Relaxed structures: Ar

In pure Ar, every Ar atom was replaced by Ne, Kr or Xe. Each began in the structure of Ar, and the atoms and the lattice relaxed within its symmetry.

Ar (Fm-3m), relaxed in HSE06+D3 (VASP):
{"group": "Fm-3m", "cell": {"a": 5.619}, "sites": [["Ar", "4a", 0, 0, 0]]}

Ne (Fm-3m), unstable to distortion according to a learned potential, relaxed in rVV10 (Quantum ESPRESSO):
{"group": "Fm-3m", "cell": {"a": 4.169}, "sites": [["Ne", "4a", 0, 0, 0]]}

Ne (Fm-3m), unstable to distortion according to a learned potential, relaxed in r2SCAN+D3(BJ) (our DFT code):
{"group": "Fm-3m", "cell": {"a": 4.104}, "sites": [["Ne", "4a", 0, 0, 0]]}

Ne (Fm-3m), unstable to distortion according to a learned potential, relaxed in LDA (our DFT code):
{"group": "Fm-3m", "cell": {"a": 3.859}, "sites": [["Ne", "4a", 0, 0, 0]]}
